Relaxed structures from a DFT study of interstitial F in Pb2ZrTiO6 (R3m)

They can include metastable forms and reference structures, such as a clean host or a free molecule. Learned potentials proposed many of the starting structures, and made any amorphous part.

A periodic cell (FO78Pb26Ti13Zr13, charge +1), relaxed in r2SCAN:
131
Lattice="11.4679 -3.3105 4.7477 8.6009 1.6552 -9.4954 2.867 8.2762 9.4954" pbc="T T T"
O 9.972 2.358 -7.651
Ti 8.572 1.673 -6.232
O 12.96 0.268 -5.583
O 10.105 0.809 -5.363
O 7.196 0.842 -5.275
O 15.782 0.843 -5.32
O 8.645 3.306 -5.297
Pb 11.367 3.507 -4.867
O 13.033 1.485 -4.77
Zr 17.217 0 -3.856
Zr 8.588 4.983 -3.855
Zr 11.445 0.084 -3.829
O 12.953 -0.906 -2.903
O 15.671 -0.869 -2.867
O 17.175 1.75 -2.858
O 12.833 3.96 -2.917
O 7.065 4.112 -2.859
O 10.135 4.155 -2.852
O 18.731 -0.893 -2.847
O 5.721 1.758 -2.846
O 11.251 1.7 -2.69
Pb 8.656 1.653 -2.425
Pb 14.44 1.702 -2.44
Pb 11.469 6.639 -2.428
Ti 14.327 -1.652 -1.506
Ti 5.736 3.289 -1.481
Ti 11.48 3.295 -1.497
Ti 17.211 3.329 -1.48
O 2.885 -0.011 -0.557
O 8.596 0.02 -0.571
O 14.321 -0.009 -0.551
O 18.64 2.48 -0.56
O 11.559 4.997 -0.595
O 10.03 7.437 -0.564
O 4.299 2.487 -0.531
O 7.158 2.505 -0.541
O 12.901 2.507 -0.54
O 15.792 2.485 -0.529
O 9.99 2.61 -0.477
O 17.21 4.972 -0.541
O 12.92 7.462 -0.526
Pb 5.788 -0.051 -0.076
Pb 14.275 5.015 -0.086
Pb 11.488 -0.033 -0.018
Pb 17.192 0.007 -0.008
Pb 8.592 4.912 -0.034
Zr 8.618 1.647 0.883
Zr 14.33 1.617 0.863
Zr 2.9 1.661 0.892
Zr 11.44 6.591 0.886
Zr 17.157 6.606 0.91
O 11.499 -1.554 1.88
O 7.044 0.818 1.866
O 10.115 0.784 1.909
O 12.816 0.788 1.897
O 15.838 0.769 1.891
O 2.826 3.384 1.913
O 8.498 3.387 1.939
O 14.34 3.402 1.891
O 20.016 3.423 1.894
O 9.95 5.673 1.865
O 7.264 5.774 1.891
O 12.996 5.755 1.895
O 18.732 5.775 1.88
O 11.477 8.348 1.892
O 4.335 0.69 1.971
O 15.666 5.787 1.961
Pb 14.073 8.394 2.094
Pb 8.524 -1.727 2.289
Pb 14.308 -1.648 2.329
Pb 5.86 3.307 2.303
Pb 11.416 3.253 2.328
Pb 17.271 3.254 2.316
Pb 8.555 8.26 2.318
Ti 5.783 0.024 3.199
Ti 14.334 4.796 3.152
Ti 11.45 -0.023 3.268
Ti 8.596 4.979 3.267
Ti 20.069 4.953 3.259
O 5.974 1.772 4.097
O 10.056 -0.866 4.211
O 12.91 -0.845 4.192
O 11.472 1.635 4.201
O 17.201 1.666 4.18
O 4.251 4.099 4.216
O 10.014 4.127 4.195
O 12.891 4.097 4.161
O 15.743 4.143 4.209
O 18.618 4.148 4.188
O 7.137 4.273 4.235
O 20.047 6.616 4.195
O 8.656 6.659 4.162
F 14.212 6.511 4.304
Pb 11.458 -3.281 4.699
Pb 8.552 1.638 4.7
Pb 14.295 1.623 4.733
Pb 17.29 6.532 4.718
Pb 5.744 6.588 4.719
Pb 11.412 6.624 4.712
Zr 5.723 3.293 5.62
Zr 11.456 3.312 5.63
Zr 17.185 3.283 5.64
Zr 8.592 8.29 5.639
O 7.249 2.431 6.648
O 12.958 2.403 6.638
O 15.662 2.423 6.646
O 11.473 5.073 6.619
O 4.388 7.405 6.642
O 7.088 7.358 6.612
O 10.111 7.4 6.627
O 12.813 7.404 6.598
O 9.959 2.429 6.662
O 5.68 5.033 6.663
O 17.217 5.039 6.656
Pb 14.368 5.03 7.05
Pb 11.476 0.098 7.056
Pb 8.616 4.966 7.072
Ti 14.346 1.688 8.004
Ti 5.732 6.623 7.993
Ti 11.471 6.611 7.988
O 12.889 0.838 8.942
O 14.338 3.323 8.934
O 7.173 5.792 8.938
O 10.042 5.788 8.906
O 12.907 5.811 8.928
O 15.754 5.809 8.926
O 18.643 5.804 8.923
Pb 11.45 3.343 9.465
Zr 14.338 4.959 10.382
O 8.791 6.75 11.293
O 12.816 4.088 11.386

A periodic cell (FO78Pb26Ti13Zr13, atomic moments summing to 0.9 μB), relaxed in r2SCAN:
131
Lattice="11.4679 -3.3105 4.7477 8.6009 1.6552 -9.4954 2.867 8.2762 9.4954" pbc="T T T"
O 9.87 2.547 -7.612
Ti 8.613 1.64 -6.233
O 12.96 0.745 -5.316
O 7.206 0.759 -5.297
O 10.061 0.947 -5.272
O 8.489 3.334 -5.321
Pb 11.478 3.264 -4.798
Zr 11.486 -0.014 -3.864
Zr 17.173 -0.014 -3.894
Zr 8.614 4.952 -3.855
O 18.65 -0.951 -2.859
O 15.618 -0.78 -2.855
O 5.839 1.764 -2.871
O 11.59 1.756 -2.875
O 10.097 3.99 -2.892
O 12.773 4.194 -2.861
O 12.888 -0.961 -2.779
O 17.326 1.738 -2.846
O 7.043 4.195 -2.846
Pb 8.61 1.604 -2.452
Pb 14.366 1.633 -2.457
Pb 11.538 6.483 -2.469
Ti 14.331 -1.667 -1.5
Ti 5.741 3.308 -1.498
Ti 11.472 3.282 -1.496
Ti 17.208 3.322 -1.49
O 8.538 0.008 -0.579
O 4.341 2.417 -0.573
O 10.064 2.419 -0.577
O 15.806 2.411 -0.572
O 7.192 2.535 -0.553
O 12.935 2.545 -0.56
O 11.378 4.962 -0.574
O 17.029 4.985 -0.61
O 2.826 -0.003 -0.529
O 14.253 -0.011 -0.538
O 18.67 2.607 -0.515
O 12.96 7.366 -0.542
O 10.084 7.526 -0.531
Pb 11.51 -0.032 -0.052
Pb 5.704 0.135 -0.141
Pb 14.369 4.955 -0.059
Pb 17.204 -0.02 -0.05
Pb 8.607 4.926 -0.031
Zr 8.616 1.635 0.881
Zr 14.329 1.648 0.866
Zr 2.849 1.681 0.879
Zr 11.491 6.612 0.897
F 18.571 5.173 1.578
O 5.321 -1.33 1.654
O 2.895 3.475 1.847
O 11.574 -1.552 1.871
O 15.826 0.73 1.883
O 7.048 0.786 1.855
O 10.122 0.768 1.899
O 4.355 0.949 1.95
O 12.794 0.854 1.888
O 8.678 3.4 1.865
O 14.449 3.411 1.876
O 20.328 3.383 1.898
O 12.93 5.643 1.899
O 7.228 5.676 1.858
O 9.914 5.806 1.875
O 15.605 5.864 1.852
O 11.524 8.377 1.898
Pb 8.732 -1.667 2.247
Pb 14.303 -1.639 2.298
Pb 17.102 3.166 2.281
Pb 5.697 3.294 2.276
Pb 11.44 3.315 2.302
Pb 14.405 8.229 2.277
Pb 8.617 8.304 2.3
O 18.111 7.278 2.508
Ti 5.749 0.03 3.239
Ti 8.59 4.976 3.239
Ti 14.322 4.962 3.243
Ti 11.476 0.025 3.26
Ti 20.163 4.894 3.268
O 18.665 4.116 4.135
O 10.122 -0.879 4.227
O 12.961 -0.75 4.158
O 7.22 -0.641 4.238
O 17.139 1.644 4.198
O 5.657 1.663 4.183
O 11.44 1.666 4.206
O 7.195 4.081 4.168
O 12.933 4.086 4.181
O 4.317 4.189 4.17
O 10.064 4.205 4.173
O 15.79 4.193 4.186
O 8.511 6.619 4.184
O 14.261 6.623 4.186
O 20.044 6.592 4.189
Pb 17.179 6.577 4.649
Pb 11.442 -3.29 4.742
Pb 8.579 1.615 4.715
Pb 14.287 1.71 4.704
Pb 5.742 6.632 4.697
Pb 11.471 6.637 4.719
Zr 5.743 3.308 5.608
Zr 11.444 3.331 5.625
Zr 17.219 3.323 5.618
Zr 8.592 8.278 5.627
O 7.202 2.324 6.596
O 12.95 2.446 6.638
O 15.655 2.524 6.638
O 5.803 5.067 6.607
O 11.542 5.087 6.634
O 10.051 7.323 6.65
O 7.01 7.491 6.61
O 12.741 7.512 6.604
O 9.909 2.525 6.657
O 17.294 5.027 6.7
O 4.308 7.326 6.667
Pb 11.409 -0.063 7.041
Pb 8.581 4.972 7.03
Pb 14.369 4.954 7.057
Ti 14.344 1.634 7.964
Ti 5.715 6.631 7.999
Ti 11.471 6.605 8.009
O 12.908 0.813 8.91
O 7.206 5.842 8.866
O 12.971 5.892 8.909
O 18.694 5.885 8.934
O 14.225 3.31 8.952
O 10.093 5.724 8.98
O 15.815 5.7 8.969
Pb 11.639 3.146 9.287
Zr 8.574 5.003 10.315
Zr 14.326 4.943 10.389
O 12.632 4.252 11.331

A periodic cell (FO78Pb26Ti13Zr13, charge -1), relaxed in r2SCAN:
131
Lattice="11.4679 -3.3105 4.7477 8.6009 1.6552 -9.4954 2.867 8.2762 9.4954" pbc="T T T"
O 9.926 2.666 -7.592
Ti 8.605 1.647 -6.268
O 10.069 0.848 -5.318
O 12.961 0.834 -5.253
O 15.809 0.835 -5.321
O 7.196 0.91 -5.271
O 8.603 3.328 -5.33
Pb 11.502 3.311 -4.787
Zr 11.502 0.018 -3.863
Zr 17.256 0.018 -3.882
Zr 8.628 4.97 -3.886
O 18.705 -0.967 -2.882
O 13.007 -0.888 -2.867
O 15.701 -0.859 -2.882
O 5.744 1.748 -2.89
O 11.475 1.761 -2.852
O 17.239 1.754 -2.87
O 7.106 4.075 -2.888
O 10.151 4.094 -2.878
O 12.861 4.069 -2.9
Pb 8.614 1.63 -2.451
Pb 14.398 1.718 -2.444
Pb 11.546 6.612 -2.413
Ti 14.299 -1.619 -1.493
Ti 5.749 3.286 -1.523
Ti 11.5 3.326 -1.505
Ti 17.242 3.317 -1.493
O 8.61 0 -0.57
O 14.324 0.013 -0.568
O 4.325 2.45 -0.587
O 7.181 2.454 -0.604
O 12.927 2.502 -0.566
O 15.784 2.48 -0.58
O 11.579 5 -0.627
O 17.212 4.978 -0.579
O 12.918 7.397 -0.579
O 2.807 -0.016 -0.512
O 18.649 2.522 -0.536
O 10.034 2.556 -0.533
O 10.011 7.438 -0.471
Pb 8.618 4.834 -0.158
Pb 5.759 -0.053 -0.038
Pb 11.508 -0.033 -0.017
Pb 17.26 -0.028 -0.045
Pb 14.28 4.998 -0.044
Zr 8.622 1.618 0.876
Zr 2.919 1.674 0.885
Zr 14.367 1.661 0.878
Zr 17.207 6.602 0.881
Zr 11.376 6.614 0.964
O 10.05 5.093 1.56
O 11.878 8.532 1.722
O 7.069 0.742 1.837
O 7.396 5.859 1.822
O 11.484 -1.559 1.864
O 4.384 0.738 1.889
O 10.142 0.794 1.89
O 12.848 0.758 1.865
O 15.875 0.773 1.875
O 8.328 3.307 1.92
O 14.342 3.416 1.884
O 20.096 3.4 1.896
O 2.879 3.457 1.854
O 15.691 5.734 1.892
O 18.74 5.721 1.856
O 12.97 5.758 1.881
Pb 11.525 3.321 2.237
Pb 8.387 8.458 2.216
Pb 8.619 -1.69 2.313
Pb 14.388 -1.69 2.301
Pb 5.904 3.209 2.269
Pb 17.241 3.301 2.3
Pb 14.259 8.233 2.258
F 10.299 7.048 2.715
Ti 5.745 -0.035 3.249
Ti 11.509 0.001 3.249
Ti 8.648 4.991 3.187
Ti 14.374 4.955 3.258
Ti 20.085 4.956 3.254
O 5.777 1.659 4.147
O 7.164 4.15 4.134
O 10.053 4.166 4.147
O 18.605 4.167 4.143
O 10.06 -0.84 4.172
O 12.948 -0.807 4.162
O 11.483 1.623 4.222
O 17.207 1.639 4.181
O 4.288 4.145 4.221
O 15.781 4.126 4.189
O 12.919 4.155 4.191
O 14.332 6.619 4.193
O 20.025 6.618 4.17
O 8.408 6.537 4.297
Pb 8.641 1.651 4.707
Pb 14.356 1.674 4.72
Pb 5.875 6.59 4.695
Pb 17.228 6.647 4.701
Pb 11.629 6.565 4.765
Zr 5.777 3.315 5.592
Zr 11.482 3.294 5.611
Zr 17.242 3.29 5.617
Zr 8.644 8.25 5.595
O 7.257 2.403 6.606
O 9.935 2.48 6.619
O 13.017 2.468 6.61
O 5.794 5.068 6.619
O 17.243 5.065 6.616
O 10.135 7.387 6.633
O 15.718 2.472 6.652
O 11.499 5.036 6.67
O 4.388 7.388 6.667
O 12.865 7.419 6.684
O 7.078 7.472 6.667
Pb 11.61 -0.06 7.03
Pb 8.658 4.975 7.048
Pb 14.345 4.912 7.07
Ti 14.393 1.65 8.003
Ti 5.741 6.611 8.003
Ti 11.498 6.608 8.013
O 12.92 0.816 8.906
O 14.317 3.321 8.926
O 7.185 5.81 8.944
O 10.04 5.801 8.935
O 15.763 5.812 8.934
O 18.632 5.821 8.928
O 12.904 5.783 8.96
Pb 3.005 8.278 9.414
Pb 11.496 3.299 9.46
Zr 14.364 4.938 10.391
O 12.833 4.082 11.407
O 8.655 6.692 11.394

A periodic cell (FO78Pb26Ti13Zr13, charge -1), relaxed in r2SCAN:
131
Lattice="11.4679 -3.3105 4.7477 8.6009 1.6552 -9.4954 2.867 8.2762 9.4954" pbc="T T T"
O 9.895 2.459 -7.62
Ti 8.569 1.65 -6.221
O 7.189 0.786 -5.258
O 12.872 0.82 -5.323
O 15.717 0.847 -5.28
O 10.031 0.864 -5.311
O 8.561 3.317 -5.31
Pb 11.444 3.267 -4.787
Zr 11.459 -0.013 -3.877
Zr 17.167 -0.005 -3.881
Zr 8.573 4.976 -3.871
O 15.623 -0.844 -2.901
O 17.214 1.731 -2.865
O 5.696 1.76 -2.876
O 11.484 1.763 -2.897
O 10.071 4.048 -2.88
O 7.053 4.1 -2.88
O 12.771 4.15 -2.867
O 12.944 -0.893 -2.828
O 18.628 -0.912 -2.804
Pb 14.313 1.598 -2.453
Pb 11.411 6.593 -2.519
Pb 8.628 1.641 -2.449
Ti 14.322 -1.672 -1.49
Ti 11.444 3.321 -1.496
Ti 17.182 3.297 -1.51
Ti 5.76 3.357 -1.5
O 14.357 -0.003 -0.577
O 4.298 2.527 -0.571
O 7.172 2.532 -0.577
O 10.014 2.485 -0.597
O 12.899 2.49 -0.593
O 15.76 2.466 -0.584
O 18.618 2.485 -0.57
O 17.139 4.97 -0.596
O 12.879 7.483 -0.622
O 8.65 -0.001 -0.541
O 11.448 4.937 -0.525
O 9.997 7.477 -0.543
O 3.08 -0.095 -0.41
Pb 5.517 -0.065 -0.096
Pb 11.342 -0.032 -0.076
Pb 17.184 0.013 -0.063
Pb 14.319 5.005 -0.055
Pb 8.579 4.957 -0.035
Zr 2.804 1.634 0.847
Zr 14.289 1.688 0.846
Zr 8.527 1.636 0.87
Zr 11.446 6.611 0.863
O 11.151 -1.439 1.763
O 8.608 3.445 1.828
O 12.829 0.722 1.855
O 15.827 0.804 1.862
O 4.386 0.891 1.893
O 10.132 0.961 1.886
O 2.884 3.41 1.88
O 14.34 3.428 1.859
O 20.069 3.427 1.879
O 7.263 5.794 1.854
O 9.953 5.758 1.889
O 13.013 5.797 1.852
O 15.686 5.755 1.857
O 18.695 5.751 1.87
O 11.462 8.351 1.917
O 7.065 0.836 1.953
Pb 8.717 -1.741 2.244
Pb 14.516 -1.42 2.208
Pb 5.618 3.148 2.273
Pb 11.32 3.23 2.261
Pb 17.106 3.373 2.291
Pb 8.571 8.245 2.31
Pb 14.299 8.251 2.289
Ti 5.731 -0.034 3.237
Ti 11.461 -0.012 3.221
Ti 8.562 4.948 3.225
Ti 20.022 4.942 3.247
Ti 14.277 4.965 3.243
O 11.465 1.668 4.15
O 10.011 -0.81 4.18
O 12.893 -0.759 4.181
O 5.664 1.658 4.187
O 17.204 1.687 4.172
O 7.161 4.11 4.151
O 10.007 4.115 4.158
O 4.289 4.229 4.221
O 12.888 4.152 4.174
O 15.758 4.159 4.16
O 18.595 4.177 4.175
O 8.587 6.609 4.19
O 14.302 6.631 4.172
O 20.056 6.633 4.161
Pb 5.722 6.484 4.539
Pb 8.583 1.608 4.684
Pb 14.275 1.633 4.708
Pb 11.422 6.646 4.721
Pb 17.174 6.61 4.716
Pb 22.789 6.567 4.775
Zr 5.721 3.276 5.617
Zr 11.422 3.311 5.597
Zr 17.163 3.311 5.626
Zr 8.562 8.264 5.632
O 4.271 6.671 6.246
O 7.256 2.366 6.582
O 9.949 2.403 6.615
O 12.95 2.404 6.577
O 15.649 2.467 6.633
O 11.552 5.062 6.626
O 17.216 5.073 6.631
O 6.909 7.53 6.556
O 12.751 7.473 6.6
O 6.025 4.952 6.69
O 10.048 7.368 6.675
Pb 8.427 4.901 7.017
Pb 11.432 0.013 7.054
Pb 14.196 4.934 7.06
Ti 5.659 6.674 7.899
Ti 14.305 1.66 7.982
Ti 11.438 6.601 8.01
O 14.186 3.35 8.85
O 12.876 0.826 8.919
O 7.203 5.848 8.864
O 12.941 5.815 8.909
O 18.696 5.849 8.88
O 10.1 5.764 8.986
O 15.843 5.751 9.046
Pb 11.51 3.365 9.449
Zr 8.589 4.981 10.345
Zr 14.453 4.927 10.445
O 8.509 6.756 11.347
O 12.82 4.137 11.361
F 15.604 5.254 12.215

A periodic cell (FO36Pb12Ti6Zr6, charge -1), relaxed in r2SCAN:
61
Lattice="5.7339 -6.621 -4.7477 -2.867 8.2762 -4.7477 5.7339 6.621 4.7477" pbc="T T T"
O 4.28 2.259 -7.655
O 1.589 2.555 -7.572
Ti 2.897 1.65 -6.237
O 3.341 3.464 -5.574
O 7.055 5.672 -5.234
O 4.209 5.965 -5.226
O 5.441 -1.698 -5.115
O 4.155 0.853 -5.113
O 1.244 5.598 -5.136
Pb 3.029 -1.72 -4.831
Pb 5.665 3.288 -4.839
Pb 3.019 8.138 -4.792
Zr 5.796 -0.05 -3.863
F 1.841 2.913 -3.873
Zr 2.793 4.796 -3.874
Zr 8.563 4.969 -3.832
O 4.405 4.125 -2.884
O 2.786 6.708 -2.905
O 7.285 -0.86 -2.816
O 5.634 1.709 -2.78
O 8.513 6.708 -2.805
O 4.307 8.931 -2.793
O 1.563 9.117 -2.784
O 4.235 -0.895 -2.718
O 7.156 4.021 -2.713
Pb 5.937 -3.361 -2.561
Pb 0.133 6.513 -2.533
Pb 3.115 1.369 -2.439
Pb 8.722 1.657 -2.426
Pb 5.717 6.558 -2.422
O 1.395 4.525 -2.245
Ti 2.882 -1.748 -1.452
Ti 8.586 -1.664 -1.471
Ti 0.058 3.349 -1.501
Ti 5.776 3.263 -1.468
Ti 2.824 8.226 -1.519
O 9.859 2.605 -0.558
O 1.374 7.399 -0.56
O 7.064 7.484 -0.609
O 4.169 12.474 -0.554
O 8.637 0.01 -0.541
O 4.213 2.583 -0.491
O 5.659 4.955 -0.515
O 4.218 7.364 -0.509
O 2.926 9.869 -0.503
O 2.908 -0.096 -0.446
O 1.25 2.397 -0.419
O 7.041 2.411 -0.434
Pb 5.456 9.804 -0.238
Pb 0.122 -0.006 -0.058
Pb 3.043 4.906 -0.148
Zr 2.916 1.594 0.881
Zr 8.637 1.65 0.907
Zr 5.786 6.613 0.91
O 4.463 10.8 1.839
O 8.47 3.41 1.931
O 5.495 8.372 1.946
O 2.7 3.316 1.991
O 4.297 5.606 1.951
O 7.258 5.831 1.973
Pb 5.713 3.376 2.318

A periodic cell (FO78Pb26Ti13Zr13, charge -1), relaxed in r2SCAN:
131
Lattice="11.4679 -3.3105 4.7477 8.6009 1.6552 -9.4954 2.867 8.2762 9.4954" pbc="T T T"
O 9.986 2.359 -7.608
Ti 8.609 1.639 -6.255
O 12.814 0.867 -5.361
O 9.98 0.724 -5.327
O 15.642 0.731 -5.255
O 7.137 0.841 -5.342
O 8.692 3.285 -5.307
Pb 11.446 3.337 -4.784
Zr 11.49 0.008 -3.884
Zr 17.243 -0.021 -3.895
Zr 8.558 4.95 -3.869
O 15.778 -1.103 -2.994
O 13.055 -0.776 -2.883
O 18.766 -0.821 -2.872
O 5.657 1.725 -2.86
O 11.347 1.756 -2.881
O 10.125 4.15 -2.873
O 17.034 1.725 -2.835
O 7.119 4.02 -2.808
O 12.807 4.062 -2.822
Pb 8.595 1.699 -2.454
Pb 14.471 1.686 -2.53
Pb 11.411 6.57 -2.446
Ti 14.368 -1.647 -1.548
Ti 5.732 3.296 -1.509
Ti 11.459 3.285 -1.495
Ti 17.186 3.297 -1.47
O 14.79 0.123 -0.88
O 8.61 0 -0.576
O 4.242 2.537 -0.558
O 9.934 2.52 -0.608
O 9.984 7.371 -0.58
O 12.836 7.472 -0.573
O 2.895 -0.066 -0.503
O 12.779 2.349 -0.505
O 7.09 2.43 -0.528
O 18.545 2.402 -0.533
O 15.665 2.624 -0.525
O 11.454 4.93 -0.545
O 17.202 4.961 -0.523
Pb 11.168 -0.07 -0.251
Pb 17.142 -0.031 -0.116
Pb 14.423 4.82 -0.061
Pb 5.742 -0.031 0.001
Pb 8.59 5.001 -0.023
F 13.289 -0.37 0.849
Zr 14.237 1.508 0.858
Zr 2.876 1.646 0.879
Zr 8.569 1.681 0.894
Zr 11.47 6.568 0.887
Zr 17.206 6.602 0.9
O 15.867 0.816 1.827
O 10.193 0.862 1.783
O 14.326 3.397 1.807
O 11.403 8.36 1.842
O 7.127 0.704 1.92
O 4.431 0.851 1.864
O 2.756 3.369 1.927
O 8.512 3.411 1.92
O 20.021 3.407 1.867
O 15.695 5.703 1.904
O 7.223 5.77 1.852
O 9.898 5.761 1.89
O 12.973 5.754 1.923
O 18.748 5.788 1.89
O 11.274 -1.551 1.951
Pb 14.544 -1.911 2.303
Pb 8.712 -1.677 2.285
Pb 11.568 3.218 2.273
Pb 17.076 3.248 2.27
Pb 5.726 3.324 2.334
Pb 8.622 8.234 2.268
Pb 14.338 8.236 2.294
O 12.841 1.279 2.449
Ti 11.504 0.032 3.236
Ti 14.311 4.934 3.229
Ti 20.044 4.943 3.241
Ti 5.732 -0.013 3.263
Ti 8.606 4.95 3.269
O 20.165 6.622 4.134
O 12.793 -0.843 4.244
O 9.884 -0.701 4.161
O 5.726 1.651 4.195
O 17.181 1.652 4.159
O 15.704 4.039 4.156
O 4.222 4.093 4.211
O 12.864 4.065 4.169
O 7.072 4.215 4.182
O 18.596 4.191 4.192
O 8.544 6.639 4.172
O 14.326 6.567 4.202
O 11.17 1.63 4.333
O 9.938 4.172 4.277
Pb 14.333 1.623 4.609
Pb 8.729 1.596 4.679
Pb 5.791 6.591 4.701
Pb 11.545 6.601 4.712
Pb 17.257 6.618 4.671
Zr 5.726 3.287 5.635
Zr 11.449 3.287 5.643
Zr 17.165 3.299 5.618
Zr 8.641 8.242 5.599
O 12.958 2.414 6.627
O 5.668 5.08 6.614
O 17.091 5.053 6.611
O 7.103 7.385 6.632
O 10.163 7.42 6.607
O 12.862 7.357 6.63
O 4.413 7.48 6.644
O 9.904 2.442 6.698
O 15.686 2.388 6.671
O 7.232 2.528 6.694
O 11.434 5.057 6.65
Pb 11.592 -0.01 7.04
Pb 8.589 4.844 7.052
Pb 14.384 4.962 7.062
Ti 14.33 1.671 7.99
Ti 5.72 6.542 8.017
Ti 11.418 6.591 7.98
O 12.831 0.883 8.938
O 14.309 3.33 8.926
O 7.135 5.724 8.926
O 9.997 5.818 8.933
O 12.886 5.832 8.949
O 15.74 5.814 8.853
O 18.601 5.792 8.944
Pb 2.919 8.221 9.449
Pb 11.531 3.291 9.472
Zr 14.368 4.997 10.385
O 12.856 4.038 11.337
O 8.493 6.721 11.365

A periodic cell (FO36Pb12Ti6Zr6, charge +1), relaxed in r2SCAN:
61
Lattice="5.7339 -6.621 -4.7477 -2.867 8.2762 -4.7477 5.7339 6.621 4.7477" pbc="T T T"
O 4.106 2.479 -7.555
Ti 2.791 1.668 -6.264
O 4.143 5.796 -5.351
O 5.76 -1.687 -5.26
O 4.176 0.818 -5.272
O 2.672 3.291 -5.271
O 1.269 5.757 -5.275
O 6.858 5.64 -5.062
Pb 5.808 3.35 -4.794
Zr 5.515 0.051 -3.96
Zr 2.844 4.925 -3.891
Zr 8.595 4.981 -3.877
O 2.702 6.707 -2.869
O 8.445 6.725 -2.857
O 4.054 9.092 -2.896
O 4.208 -0.981 -2.822
F 6.976 -0.935 -2.792
O 5.737 1.711 -2.819
O 1.311 4.127 -2.814
O 4.355 4.118 -2.834
O 7.082 4.054 -2.811
O 1.358 9.014 -2.81
O 7.112 9.042 -2.816
Pb 5.538 -3.281 -2.463
Pb 2.593 1.562 -2.49
Pb 8.395 1.825 -2.502
Pb 5.819 6.574 -2.487
Pb 0.149 6.659 -2.518
Ti 2.77 -1.638 -1.509
Ti -0.124 3.321 -1.514
Ti 5.61 3.279 -1.488
Ti 2.845 8.237 -1.478
Ti 8.561 -1.762 -1.423
O 8.43 -0.053 -0.571
O 1.372 2.496 -0.553
O 4.302 7.531 -0.616
O 4.114 12.49 -0.602
O 2.745 0.001 -0.522
O 4.23 2.518 -0.486
O 7.067 2.488 -0.524
O 9.968 2.466 -0.539
O 5.714 4.948 -0.502
O 1.402 7.385 -0.503
O 7.085 7.442 -0.544
O 2.739 9.915 -0.537
Pb 2.644 4.772 -0.32
Pb 5.659 -0.022 -0.075
Pb 8.417 4.925 -0.07
Pb 5.777 9.895 -0.09
Pb 0.007 0.036 -0.048
Zr 8.529 1.589 0.819
Zr 5.633 6.605 0.831
Zr 2.782 1.682 0.918
O 3.685 6.13 1.563
O 7.322 5.879 1.828
O 8.399 3.372 1.879
O 2.769 3.513 1.855
O 5.785 8.363 1.882
O 4.329 10.68 1.911
Pb 5.832 3.11 2.209
O 4.686 5.511 2.444

A periodic cell (FO78Pb26Ti13Zr13, charge +1), relaxed in r2SCAN:
131
Lattice="11.4679 -3.3105 4.7477 8.6009 1.6552 -9.4954 2.867 8.2762 9.4954" pbc="T T T"
O 9.935 2.468 -7.65
Ti 8.645 1.668 -6.241
O 10.145 0.93 -5.401
O 7.213 0.805 -5.285
O 12.922 0.819 -5.322
O 15.775 0.811 -5.297
O 8.62 3.323 -5.314
Pb 11.455 3.287 -4.79
Zr 11.496 0.013 -3.908
Zr 17.218 0.006 -3.855
Zr 8.616 4.997 -3.864
O 15.769 -0.967 -2.851
O 18.73 -0.891 -2.854
O 13.153 -0.737 -2.935
O 5.75 1.748 -2.856
O 11.496 1.749 -2.879
O 17.233 1.764 -2.863
O 7.095 4.093 -2.87
O 10.112 4.068 -2.864
O 12.823 4.079 -2.854
Pb 8.575 1.813 -2.453
Pb 14.293 1.637 -2.449
Pb 11.483 6.666 -2.442
Ti 14.303 -1.616 -1.539
Ti 5.735 3.329 -1.491
Ti 11.483 3.32 -1.499
Ti 17.206 3.321 -1.483
O 2.891 0.015 -0.569
O 8.578 -0.024 -0.591
O 14.344 0.009 -0.565
O 4.296 2.514 -0.569
O 10.039 2.486 -0.573
O 12.899 2.462 -0.561
O 15.785 2.481 -0.553
O 18.631 2.463 -0.557
O 11.474 4.965 -0.562
O 12.889 7.483 -0.591
O 7.164 2.514 -0.537
O 17.178 4.968 -0.544
O 10.023 7.423 -0.532
Pb 5.764 -0.008 -0.048
Pb 11.525 0.057 -0.036
Pb 17.226 0.092 -0.042
Pb 8.664 4.96 -0.022
Pb 14.393 4.985 -0.015
Zr 8.611 1.634 0.862
Zr 2.884 1.666 0.881
Zr 14.352 1.683 0.888
Zr 11.51 6.62 0.859
O 11.462 -1.552 1.906
O 4.396 0.801 1.89
O 7.095 0.786 1.889
O 10.147 0.817 1.9
O 12.854 0.786 1.911
O 15.873 0.786 1.874
O 2.887 3.431 1.883
O 8.655 3.403 1.879
O 14.36 3.432 1.885
O 20.068 3.409 1.91
O 7.291 5.752 1.897
O 9.995 5.758 1.897
O 13.024 5.794 1.901
O 15.719 5.76 1.913
O 18.79 5.795 1.866
O 11.45 8.374 1.884
Pb 8.751 8.344 2.25
Pb 8.677 -1.678 2.312
Pb 14.323 -1.598 2.324
Pb 11.405 3.248 2.311
Pb 5.752 3.255 2.314
Pb 17.213 3.343 2.325
Pb 14.397 8.289 2.287
Ti 5.77 -0.011 3.245
Ti 8.585 4.973 3.248
Ti 11.481 0.018 3.268
Ti 14.346 4.964 3.26
Ti 20.106 4.968 3.256
O 10.054 -0.808 4.201
O 12.92 -0.806 4.184
O 5.763 1.653 4.181
O 11.48 1.682 4.212
O 17.206 1.678 4.176
O 4.332 4.137 4.178
O 7.188 4.139 4.19
O 15.762 4.13 4.195
O 10.072 4.161 4.18
O 12.885 4.189 4.189
O 18.633 4.179 4.192
O 8.69 6.609 4.213
O 14.33 6.625 4.222
O 20.133 6.631 4.177
Pb 11.406 6.42 4.42
Pb 11.489 -3.291 4.707
Pb 8.625 1.651 4.733
Pb 14.347 1.653 4.713
Pb 5.72 6.563 4.716
Pb 17.242 6.644 4.695
Zr 8.489 8.36 5.524
Zr 5.733 3.284 5.636
Zr 17.257 3.304 5.62
Zr 11.479 3.34 5.665
O 12.387 7.793 6.268
O 7.278 2.455 6.637
O 13.006 2.471 6.646
O 15.697 2.46 6.622
O 5.749 5.056 6.62
O 17.089 5.065 6.622
O 11.464 5.189 6.576
O 4.429 7.414 6.605
O 7.106 7.377 6.623
O 9.969 2.468 6.659
F 9.923 7.393 6.726
Pb 14.528 4.776 6.966
Pb 11.462 0.002 7.064
Pb 8.516 4.948 7.052
O 13.376 7.166 7.16
Ti 14.358 1.631 8.008
Ti 5.751 6.65 7.991
Ti 11.515 6.53 8.081
O 12.917 0.841 8.942
O 14.394 3.306 8.938
O 7.152 5.784 8.94
O 9.991 5.809 8.898
O 18.586 5.773 8.931
O 15.683 5.879 8.883
O 12.701 5.647 9.159
Pb 11.534 3.338 9.48
Zr 8.632 4.971 10.381
Zr 14.365 4.983 10.374
O 12.91 4.006 11.423
O 8.605 6.737 11.365
